Crystal record: CsLuS2O8 (C2/m)

The starting structure is Materials Project mp-1213663.

How was it computed?
We optimised the atoms and lattice with plane-wave PBE in VASP, keeping the symmetry. We then ran the hybrid HSE06 (Quantum ESPRESSO) on the result. For comparison we relaxed it with the machine-learned potential MACE-MPA-0+D3(BJ).

Computing times, on virtual CPUs of a shared server
Method | k-points | One run
PBE (VASP) | 6×6×3 | not given
r2SCAN (VASP) | 6×6×3 | not given
HSE06 (Quantum ESPRESSO) | 3×3×2 | 4.8 min on 16 CPUs
MACE-MPA-0+D3(BJ) | n/a | under 1 s on 1 CPU
One run is the wall time to compute the 12-atom cell from scratch, at fixed geometry with those k-points, plus any analysis of its bands, orbitals and charges, which differs between methods.

The formation energy's elemental references include the S8 molecule. PBE (VASP): With the Lu_3 pseudopotential, Lu's bonds to O and F come out up to about 1% shorter than in all-electron runs with the same functional, and volumes up to 4% smaller.

Where are the atoms?
data_CsLuS2O8
_symmetry_space_group_name_H-M 'C2/m'
_symmetry_Int_Tables_number 12
_cell_length_a 9.394
_cell_length_b 5.417
_cell_length_c 8.806
_cell_angle_alpha 90
_cell_angle_beta 90.53
_cell_angle_gamma 90
loop_
_atom_site_label
_atom_site_fract_x
_atom_site_fract_y
_atom_site_fract_z
O1 0.1015 0.2765 0.1423
O2 0.3378 0 0.6267
O3 0.8243 0 0.1606
S1 0.6718 0 0.208
Cs1 0 0 0.5
Lu1 0 0 0

What is known of its stability?
At 0 K, PBE finds it unstable, with imaginary vibration at the zone centre (down to 53i cm⁻¹).

What does the calculation predict?
Property | Method and value
Band gap (eV) | PBE gives 5.59, HSE06 gives 7.30
Formation energy (eV/atom) | PBE gives −2.143, MACE-MPA-0+D3(BJ) gives −2.379
Volume per atom (Å³) | PBE gives 18.67, MACE-MPA-0+D3(BJ) gives 18.10
Mean static permittivity | PBE gives 6.9
Harmonic-mean electron mass (m_e) | PBE gives 0.546

In PBE the gap is nearly direct; the valence edge is mainly O p. Local-orbital PBE+D3(BJ) in the program CP2K disagrees on the harmonic-mean electron mass, giving 0.730 m_e.